Relaxed structures: MgSc2Zn

In MgSc2Zn, a fraction x of the Mg atoms was replaced by Cd. Every composition used one cell of 12 atoms with 3 of these sites, and the atoms and the lattice relaxed.

MgSc2Zn (Cmmm), relaxed in r2SCAN:
{"group": "Cmmm", "cell": {"a": 4.758, "b": 4.763, "c": 7.396}, "sites": [["Mg", "2b", 0, 0.5, 0], ["Sc", "4k", 0, 0, 0.2814], ["Zn", "2c", 0, 0.5, 0.5]]}

MgSc2Zn (Cmmm), relaxed in PBEsol:
{"group": "Cmmm", "cell": {"a": 4.676, "b": 4.678, "c": 7.469}, "sites": [["Mg", "2b", 0, 0.5, 0], ["Sc", "4k", 0, 0, 0.2839], ["Zn", "2c", 0, 0.5, 0.5]]}

MgSc2Zn (Cmmm), relaxed in HSE06:
{"group": "Cmmm", "cell": {"a": 4.787, "b": 4.789, "c": 7.382}, "sites": [["Mg", "2b", 0, 0.5, 0], ["Sc", "4k", 0, 0, 0.2787], ["Zn", "2c", 0, 0.5, 0.5]]}

Mg2CdSc6Zn3 (Cmmm), relaxed in PBEsol:
{"group": "Cmmm", "cell": {"a": 4.722, "b": 14.152, "c": 7.177}, "sites": [["Cd", "2b", 0, 0.5, 0], ["Mg", "4i", 0, 0.1665, 0], ["Sc", "4k", 0, 0, 0.2771], ["Sc", "8n", 0, 0.3342, 0.2768], ["Zn", "2c", 0, 0.5, 0.5], ["Zn", "4j", 0, 0.1679, 0.5]]}

Mg2CdSc6Zn3 (Cmmm), relaxed in HSE06:
{"group": "Cmmm", "cell": {"a": 4.821, "b": 14.452, "c": 7.165}, "sites": [["Cd", "2b", 0, 0.5, 0], ["Mg", "4i", 0, 0.1679, 0], ["Sc", "4k", 0, 0, 0.2737], ["Sc", "8n", 0, 0.3337, 0.2729], ["Zn", "2c", 0, 0.5, 0.5], ["Zn", "4j", 0, 0.1678, 0.5]]}

MgCd2Sc6Zn3 (Cmmm), relaxed in PBEsol:
{"group": "Cmmm", "cell": {"a": 4.74, "b": 14.226, "c": 7.018}, "sites": [["Cd", "4i", 0, 0.1624, 0], ["Mg", "2b", 0, 0.5, 0], ["Sc", "4k", 0, 0, 0.274], ["Sc", "8n", 0, 0.332, 0.2717], ["Zn", "2c", 0, 0.5, 0.5], ["Zn", "4j", 0, 0.1656, 0.5]]}

MgCd2Sc6Zn3 (Cmmm), relaxed in HSE06:
{"group": "Cmmm", "cell": {"a": 4.831, "b": 14.497, "c": 7.052}, "sites": [["Cd", "4i", 0, 0.1615, 0], ["Mg", "2b", 0, 0.5, 0], ["Sc", "4k", 0, 0, 0.2715], ["Sc", "8n", 0, 0.3322, 0.2693], ["Zn", "2c", 0, 0.5, 0.5], ["Zn", "4j", 0, 0.1657, 0.5]]}

CdSc2Zn (P4/mmm), relaxed in r2SCAN:
{"group": "P4/mmm", "cell": {"a": 3.391, "c": 6.996}, "sites": [["Cd", "1c", 0.5, 0.5, 0], ["Sc", "2g", 0, 0, 0.2697], ["Zn", "1d", 0.5, 0.5, 0.5]]}

CdSc2Zn (P4/mmm), relaxed in PBEsol:
{"group": "P4/mmm", "cell": {"a": 3.355, "c": 6.943}, "sites": [["Cd", "1c", 0.5, 0.5, 0], ["Sc", "2g", 0, 0, 0.27], ["Zn", "1d", 0.5, 0.5, 0.5]]}

CdSc2Zn (P4/mmm), relaxed in HSE06:
{"group": "P4/mmm", "cell": {"a": 3.413, "c": 7.014}, "sites": [["Cd", "1c", 0.5, 0.5, 0], ["Sc", "2g", 0, 0, 0.2687], ["Zn", "1d", 0.5, 0.5, 0.5]]}
